Er5Fe2B7 (Cmmm)

The starting structure is that of Sc5Re2C7 (Cmmm), with Sc replaced by Er, Re replaced by Fe, and C replaced by B.

Method
VASP relaxed the atoms and the lattice in PBE, with PBE PAW potentials (B, Fe_pv, Er_3), a 520 eV cutoff, Gaussian smearing of 0.1 eV and 4×4×7 k-points along the computed cell's own vectors. The spins are collinear and spin–orbit coupling is left out, so no moment has an orbital part. An atom's moment is the part within a sphere round it, so the atoms' moments needn't add up to the cell's.

Computing times, on virtual CPUs of a shared server
Method | k-points | Work | Runs | Total CPU time
PBE (VASP) | 4×4×7 | 1 cell of 14 atoms, relaxed | 7 | 8.8 h
A total includes any relaxation, mostly from another method's geometry, and further runs for band edges, spin states, other properties or references, whose cells and meshes can differ.

A machine-learned potential finds that the relaxed structure, once disturbed, distorts and gains about 138 meV per atom or more. The atoms moved far, or the cell changed much in shape, as it relaxed. So its bonds may not be those of the starting structure. The 4f electrons of Er are frozen in the core, as in Er³⁺, so no computed moment includes theirs. By Hund's rules the free ion has 9 μB, from spin and orbit together, and a crystal's field can lower that. The PBE formation energy is against the pure elements, each relaxed by the same method, and has no fitted corrections. In a test on known compounds, such values lay typically 0.05 eV per atom from measured enthalpies, and over 0.18 in one case of ten. It doesn't show whether the crystal is stable against other compounds.

Structure
The crystal is orthorhombic, Cmmm (No. 65), with a = 7.898 Å, b = 14.132 Å, c = 3.780 Å. These and the sites are of the conventional cell, and the computed one has 14 atoms.

Element | Site | Position | Spin moment in PBE, without the 4f electrons of Er (μB)
B | 2a | 0, 0, 0 | 0.00
B | 4e | 1/4, 1/4, 0 | 0.00
B | 4g | 0.1986, 0, 0 | 0.00
B | 4j | 0, 0.2834, 1/2 | 0.00
Fe | 4i | 0, 0.2723, 0 | 0.00
Er | 8q | 0.2089, 0.1253, 1/2 | 0.00
Er | 2b | 0, 1/2, 0 | 0.00

Results
Property | Method and value
Net spin moment of the 14-atom cell, without the 4f electrons of Er | PBE gives 0.00 μB
Formation energy | PBE gives −0.117 eV/atom
Volume | PBE gives 15.07 Å³ per atom

In PBE the state given has no atom with a moment of 0.1 μB or more, and no gap or one of under 0.1 eV. Its spins started with sizes of 3 μB on Fe. The crystal was first relaxed from a start with parallel spins, and two other patterns of signs were then tried at that geometry. Both ended with much the same moments as the first. An order that wasn't tried may lie lower. The relaxation kept the symmetry of the atoms and their starting spins. Any distortions of under 0.02 Å were then averaged out.